Relaxed structures: LiPt6Pd

One point defect at a time was put into LiPt6Pd: Li vacancy; Pt vacancy (next to 4 Pd and 8 Pt); B interstitial. The perfect cell has 32 atoms. Its lattice was held, and the atoms relaxed.

A neutral Li vacancy in LiPt6Pd (P4/mmm), 32-atom cell, relaxed in PBE (VASP):
{"group": "I4/mmm", "cell": {"a": 7.821, "c": 15.714}, "sites": [["Li", "2b", 0, 0, 0.5], ["Li", "4c", 0, 0.5, 0], ["Pd", "4d", 0, 0.5, 0.25], ["Pd", "4e", 0, 0, 0.2502], ["Pt", "8f", 0.25, 0.25, 0.25], ["Pt", "8h", 0.2481, 0.2481, 0], ["Pt", "16n", 0, 0.2476, 0.1197], ["Pt", "16n", 0, 0.2507, 0.3794]]}

A neutral Pt vacancy (next to 4 Pd and 8 Pt) in LiPt6Pd (P4/mmm), 32-atom cell, relaxed in PBE (VASP):
{"group": "I4/mmm", "cell": {"a": 7.821, "c": 15.714}, "sites": [["Li", "8f", 0.25, 0.25, 0.25], ["Pd", "8h", 0.2408, 0.2408, 0.5], ["Pt", "2a", 0, 0, 0], ["Pt", "4c", 0, 0.5, 0], ["Pt", "4d", 0, 0.5, 0.25], ["Pt", "4e", 0, 0, 0.2487], ["Pt", "16n", 0, 0.2464, 0.371], ["Pt", "16n", 0, 0.2516, 0.1274]]}

A neutral B interstitial in LiPt6Pd (P4/mmm), 32-atom cell, relaxed in PBE (VASP):
{"group": "I4mm", "cell": {"a": 7.821, "c": 15.714}, "sites": [["B", "2a", 0, 0, 0.626], ["Li", "8c", 0.2499, 0.2499, 0.9993], ["Pd", "8c", 0.2486, 0.2486, 0.2505], ["Pt", "2a", 0, 0, 0.2506], ["Pt", "2a", 0, 0, 0.4943], ["Pt", "2a", 0, 0, 0.7585], ["Pt", "2a", 0, 0, 0.9982], ["Pt", "4b", 0, 0.5, 0.252], ["Pt", "4b", 0, 0.5, 0.4975], ["Pt", "8d", 0, 0.2457, 0.1203], ["Pt", "8d", 0, 0.2509, 0.378], ["Pt", "8d", 0, 0.2512, 0.8797], ["Pt", "8d", 0, 0.2651, 0.6218]]}
